Relaxed structures: Pt3S2Se2Te2

In Pt3S2Se2Te2, one Se atom in 8 (site 1 of 2) was replaced by N or As. All runs used one cell of 36 atoms, in which the atoms and the lattice relaxed.

Pt3S2Se2Te2 (P3m1), relaxed in r2SCAN+D3(BJ) (VASP):
{"group": "P3m1", "cell": {"a": 3.782, "c": 15.458}, "sites": [["Pt", "1b", "1/3", "2/3", 0.0047], ["Pt", "1b", "1/3", "2/3", 0.3539], ["Pt", "1b", "1/3", "2/3", 0.6476], ["S", "1a", 0, 0, 0.574], ["S", "1c", "2/3", "1/3", 0.4301], ["Se", "1c", "2/3", "1/3", 0.0899], ["Se", "1c", "2/3", "1/3", 0.7279], ["Te", "1a", 0, 0, 0.2616], ["Te", "1a", 0, 0, 0.9103]]}

Pt3S2Se2Te2 (P3m1), relaxed in rev-vdW-DF2 (VASP):
{"group": "P3m1", "cell": {"a": 3.827, "c": 14.932}, "sites": [["Pt", "1c", "2/3", "1/3", 0.3492], ["Pt", "1c", "2/3", "1/3", 0.6469], ["Pt", "1c", "2/3", "1/3", 0.9972], ["S", "1a", 0, 0, 0.4254], ["S", "1b", "1/3", "2/3", 0.5684], ["Se", "1b", "1/3", "2/3", 0.2662], ["Se", "1b", "1/3", "2/3", 0.909], ["Te", "1a", 0, 0, 0.0951], ["Te", "1a", 0, 0, 0.7425]]}

N substituting for Se (site 1 of 2) in Pt3S2Se2Te2 (P3m1), 1 in 8, relaxed in r2SCAN+D3(BJ) (VASP):
{"group": "P3m1", "cell": {"a": 7.51, "c": 15.339}, "sites": [["N", "1a", 0, 0, 0.0696], ["Pt", "1b", "1/3", "2/3", 0.0108], ["Pt", "1b", "1/3", "2/3", 0.3455], ["Pt", "1b", "1/3", "2/3", 0.648], ["Pt", "3d", 0.3145, 0.1572, 0.0136], ["Pt", "3d", 0.3328, 0.1664, 0.3494], ["Pt", "3d", 0.3337, 0.1669, 0.6476], ["S", "1a", 0, 0, 0.4261], ["S", "1c", "2/3", "1/3", 0.5728], ["S", "3d", 0.0036, 0.5018, 0.4254], ["S", "3d", 0.167, 0.3339, 0.5729], ["Se", "1a", 0, 0, 0.7289], ["Se", "3d", 0.0026, 0.5013, 0.098], ["Se", "3d", 0.5003, 0.0006, 0.7298], ["Te", "1c", "2/3", "1/3", 0.2572], ["Te", "1c", "2/3", "1/3", 0.9258], ["Te", "3d", 0.1644, 0.3288, 0.2533], ["Te", "3d", 0.1658, 0.3317, 0.9153]]}

N substituting for Se (site 1 of 2) in Pt3S2Se2Te2 (P3m1), 1 in 8, relaxed in rev-vdW-DF2 (VASP):
{"group": "P3m1", "cell": {"a": 7.585, "c": 14.964}, "sites": [["N", "1a", 0, 0, 0.0659], ["Pt", "1b", "1/3", "2/3", 0.0065], ["Pt", "1b", "1/3", "2/3", 0.3471], ["Pt", "1b", "1/3", "2/3", 0.6511], ["Pt", "3d", 0.3125, 0.1563, 0.01], ["Pt", "3d", 0.3328, 0.1664, 0.3514], ["Pt", "3d", 0.3339, 0.167, 0.6502], ["S", "1a", 0, 0, 0.4298], ["S", "1c", "2/3", "1/3", 0.5735], ["S", "3d", 0.0039, 0.502, 0.4289], ["S", "3d", 0.1673, 0.3346, 0.5734], ["Se", "1a", 0, 0, 0.7335], ["Se", "3d", 0.0027, 0.5013, 0.0966], ["Se", "3d", 0.5006, 0.0012, 0.7349], ["Te", "1c", "2/3", "1/3", 0.256], ["Te", "1c", "2/3", "1/3", 0.9211], ["Te", "3d", 0.1643, 0.3286, 0.2518], ["Te", "3d", 0.1662, 0.3325, 0.9079]]}

As substituting for Se (site 1 of 2) in Pt3S2Se2Te2 (P3m1), 1 in 8, relaxed in r2SCAN+D3(BJ) (VASP):
{"group": "P3m1", "cell": {"a": 7.579, "c": 15.208}, "sites": [["As", "1a", 0, 0, 0.0917], ["Pt", "1b", "1/3", "2/3", 0.0092], ["Pt", "1b", "1/3", "2/3", 0.348], ["Pt", "1b", "1/3", "2/3", 0.6479], ["Pt", "3d", 0.3331, 0.1665, 0.3496], ["Pt", "3d", 0.3333, 0.1667, 0.6487], ["Pt", "3d", 0.3336, 0.1668, 0.0095], ["S", "1a", 0, 0, 0.4269], ["S", "1c", "2/3", "1/3", 0.574], ["S", "3d", 0.0011, 0.5006, 0.4262], ["S", "3d", 0.1663, 0.3327, 0.574], ["Se", "1a", 0, 0, 0.7297], ["Se", "3d", 0.0006, 0.5003, 0.7298], ["Se", "3d", 0.5004, 0.0008, 0.0944], ["Te", "1c", "2/3", "1/3", 0.2573], ["Te", "1c", "2/3", "1/3", 0.9046], ["Te", "3d", 0.1651, 0.3302, 0.9156], ["Te", "3d", 0.1652, 0.3304, 0.2558]]}

As substituting for Se (site 1 of 2) in Pt3S2Se2Te2 (P3m1), 1 in 8, relaxed in rev-vdW-DF2 (VASP):
{"group": "P3m1", "cell": {"a": 7.654, "c": 14.875}, "sites": [["As", "1a", 0, 0, 0.0904], ["Pt", "1b", "1/3", "2/3", 0.0056], ["Pt", "1b", "1/3", "2/3", 0.3501], ["Pt", "1b", "1/3", "2/3", 0.6502], ["Pt", "3d", 0.3332, 0.1666, 0.3517], ["Pt", "3d", 0.3333, 0.1666, 0.6506], ["Pt", "3d", 0.3335, 0.1668, 0.0057], ["S", "1a", 0, 0, 0.4308], ["S", "1c", "2/3", "1/3", 0.574], ["S", "3d", 0.001, 0.5005, 0.4299], ["S", "3d", 0.1665, 0.3329, 0.5742], ["Se", "1a", 0, 0, 0.7338], ["Se", "3d", 0.5001, 0.0002, 0.7339], ["Se", "3d", 0.5005, 0.0009, 0.0932], ["Te", "1c", "2/3", "1/3", 0.2563], ["Te", "1c", "2/3", "1/3", 0.8991], ["Te", "3d", 0.1652, 0.3303, 0.255], ["Te", "3d", 0.1654, 0.3307, 0.909]]}
